NiAu7 (I4/mmm)

NiAu7 was built from CoPd7 (Fm-3m) by replacing Pd by Au, then replacing Co by Ni.

How was it computed?
The geometry is from PBEsol (our DFT code, 420 eV cutoff) under symmetry constraints. Single-point runs followed with r2SCAN (VASP). Values from the hybrid HSE06 (our DFT code) and the hybrid HSE12s (our DFT code) follow a separate relaxation.

Computing times, on virtual CPUs of a shared Intel Xeon server
Method | k-points | One run
PBEsol (our DFT code) | 6×6×4 | 2 min on 1 CPU
r2SCAN (VASP) | 6×6×4 | not given
HSE06 (our DFT code) | 6×6×4 | 1.7 min on 12 CPUs
HSE12s (our DFT code) | 6×6×4 | 2.1 min on 12 CPUs
PBEsol+DMFT (w2dynamics) | 8×8×8 | not given
One run is the wall time to compute the 16-atom cell from scratch, at fixed geometry with those k-points, plus any analysis of its bands, orbitals and charges, which differs between methods. DMFT's k-points and times are for primitive cells, which can have fewer atoms, and one run covers its bands and all the iterations of its loop.

The properties listed below are for a state with no moment on Ni. HSE06 tends to make a metal's bands too wide and its moments too large, so a GGA is often nearer to measurement. HSE12s tends to make a metal's bands too wide and its moments too large, so a GGA is often nearer to measurement. HSE12s is a refit of the screened hybrid HSE06, with more exact exchange of half the range. The density of states is a broadened average over interpolated bands, and can be 20% or more from the value at the Fermi level itself.

Where are the atoms?
The crystal is tetragonal (I4/mmm). Its 16-atom cell in POSCAR format:
NiAu7
1.0
0 3.9846 3.9846
0 -3.9846 3.9846
8.1927 0 0
Ni Au
2 14
Direct
0 0 0
0.5 0.5 0.5
0 0 0.5
0.5 0 0
0.75 0.75 0.25
0.5 0 0.5
0.25 0.25 0.25
0.75 0.25 0.25
0.25 0.75 0.25
0.5 0.5 0
0 0.5 0.5
0.25 0.25 0.75
0 0.5 0
0.75 0.75 0.75
0.25 0.75 0.75
0.75 0.25 0.75

What does the calculation predict?
Property | Method and value
Formation energy (eV/atom) | PBEsol gives 0.054, HSE06 gives 0.080
Volume per atom (Å³) | PBEsol gives 16.26, HSE06 gives 16.76, HSE12s gives 16.78
Bulk modulus (GPa) | PBEsol gives 179
Density of states within 0.4 eV of E_F (states/eV per atom) | PBEsol gives 0.49, HSE06 gives 0.28, r2SCAN gives 0.43, HSE12s gives 0.27
Shear modulus (GPa) | PBEsol gives 30
Debye temperature from elasticity (K) | PBEsol gives 170

It has no band gap in PBEsol, and the states at the Fermi level are mainly Ni d and Au d. It has none in HSE06 or HSE12s either. Dynamical mean-field theory (PBEsol+DMFT in w2dynamics; U = 8.5 eV and J = 0.93 eV on Ni d) describes the paramagnet at 600 K. Such results depend on U and J. The paramagnet is a Fermi liquid. It has a mass enhancement of 1.9 and no large unscreened d moment.

What is known of its stability?
The machine-learned potential SevenNet-0 relaxes the crystal into a higher symmetry, or very nearly so. In PBEsol it is unstable against its elements.